Relaxed structures: SrGeF

Films of SrGeF with (11-20) faces were cut to different thicknesses. Each has the bulk's composition, and bare surfaces. Indices refer to the conventional cell of the ordered crystal (R-3m). The in-plane lattice was held at the bulk's, and all atoms relaxed.

The (11-20) surface of SrGeF (R-3m), 4.1 Å film, relaxed in r2SCAN (VASP):
12
Lattice="8.977 0.0069 0 -1.8665 6.8295 0 0 0 15.0323" pbc="T T F"
Ge 8.341 1.084 6.495
Ge -1.23 5.753 6.495
F 3.109 2.148 6.608
F 4.001 4.689 6.608
Sr 5.505 2.795 6.666
Sr 1.606 4.042 6.666
Sr 2.539 0.627 8.366
F 4.934 1.274 8.425
F 2.176 5.562 8.425
Sr 4.571 6.21 8.366
Ge -0.297 2.338 8.537
Ge 7.407 4.498 8.537

The (11-20) surface of SrGeF (R-3m), 4.1 Å film, relaxed in PBEsol (GPAW):
12
Lattice="8.9071 0.0002 0 -1.8571 6.7949 0 0 0 15.0323" pbc="T T F"
Ge 8.264 1.077 6.485
Ge -1.214 5.718 6.485
F 3.079 2.13 6.607
F 3.971 4.665 6.607
Sr 5.458 2.783 6.688
Sr 1.592 4.013 6.688
Sr 2.521 0.615 8.344
Sr 4.529 6.18 8.344
F 4.899 1.268 8.425
F 2.151 5.527 8.425
Ge -0.285 2.32 8.547
Ge 7.335 4.475 8.547

The (11-20) surface of SrGeF (R-3m), 6.1 Å film, relaxed in r2SCAN (VASP):
18
Lattice="8.977 0.0069 0 -1.8665 6.8295 0 0 0 17.0646" pbc="T T F"
Ge 8.563 1.213 6.276
Ge -1.452 5.624 6.276
Sr 5.537 2.87 6.535
Sr 1.574 3.966 6.535
F 3.169 2.139 6.722
F 3.942 4.697 6.722
Sr 2.459 0.626 8.532
F 5.113 1.416 8.532
Ge -0.535 2.21 8.532
Ge 7.646 4.626 8.532
F 1.998 5.421 8.532
Sr 4.651 6.21 8.532
F 3.169 2.139 10.342
F 3.942 4.697 10.342
Sr 5.537 2.87 10.53
Sr 1.574 3.966 10.53
Ge 8.563 1.213 10.788
Ge -1.452 5.624 10.788

The (11-20) surface of SrGeF (R-3m), 6.1 Å film, relaxed in PBEsol (GPAW):
18
Lattice="8.9071 0.0002 0 -1.8571 6.7949 0 0 0 17.0646" pbc="T T F"
Ge 8.498 1.212 6.26
Ge -1.448 5.583 6.26
Sr 5.488 2.853 6.561
Sr 1.562 3.942 6.561
F 3.133 2.122 6.742
F 3.917 4.673 6.742
Sr 2.416 0.616 8.532
F 5.094 1.405 8.532
Ge -0.532 2.194 8.532
Ge 7.582 4.601 8.532
F 1.956 5.391 8.532
Sr 4.634 6.18 8.532
F 3.133 2.122 10.322
F 3.917 4.673 10.322
Sr 5.488 2.853 10.504
Sr 1.562 3.942 10.504
Ge 8.498 1.212 10.805
Ge -1.448 5.583 10.805

The (11-20) surface of SrGeF (R-3m), 8.1 Å film, relaxed in r2SCAN (VASP):
24
Lattice="8.977 0.0069 0 -1.8665 6.8295 0 0 0 19.0969" pbc="T T F"
Ge 8.522 1.134 6.258
Ge -1.412 5.702 6.258
F 3.194 2.132 6.646
Sr 5.526 2.873 6.567
Sr 1.585 3.963 6.567
F 3.917 4.704 6.646
Sr 2.482 0.643 8.458
Ge -0.304 2.303 8.474
Ge 7.414 4.533 8.474
Sr 4.628 6.193 8.458
F 5.049 1.391 8.551
F 2.062 5.445 8.551
F 2.995 2.031 10.546
F 4.116 4.806 10.546
Ge 8.348 1.119 10.623
Sr 5.562 2.778 10.639
Sr 1.549 4.058 10.639
Ge -1.237 5.718 10.623
Sr 2.518 0.549 12.53
F 4.85 1.289 12.451
F 2.261 5.547 12.451
Sr 4.593 6.288 12.53
Ge -0.478 2.287 12.839
Ge 7.589 4.549 12.839

The (11-20) surface of SrGeF (R-3m), 8.1 Å film, relaxed in PBEsol (GPAW):
24
Lattice="8.9071 0.0002 0 -1.8571 6.7949 0 0 0 19.0969" pbc="T T F"
Ge 8.448 1.135 6.239
Ge -1.398 5.661 6.239
Sr 5.471 2.851 6.6
Sr 1.579 3.944 6.6
F 3.155 2.115 6.671
F 3.895 4.68 6.671
Sr 2.447 0.631 8.466
Ge -0.308 2.286 8.468
Ge 7.358 4.509 8.468
Sr 4.603 6.164 8.466
F 5.022 1.382 8.558
F 2.029 5.414 8.558
F 2.957 2.016 10.539
F 4.093 4.779 10.539
Ge 8.287 1.112 10.629
Sr 5.531 2.766 10.631
Sr 1.519 4.029 10.631
Ge -1.237 5.683 10.629
F 4.823 1.283 12.426
F 2.227 5.513 12.426
Sr 2.508 0.546 12.497
Sr 4.542 6.249 12.497
Ge -0.469 2.263 12.858
Ge 7.519 4.532 12.858
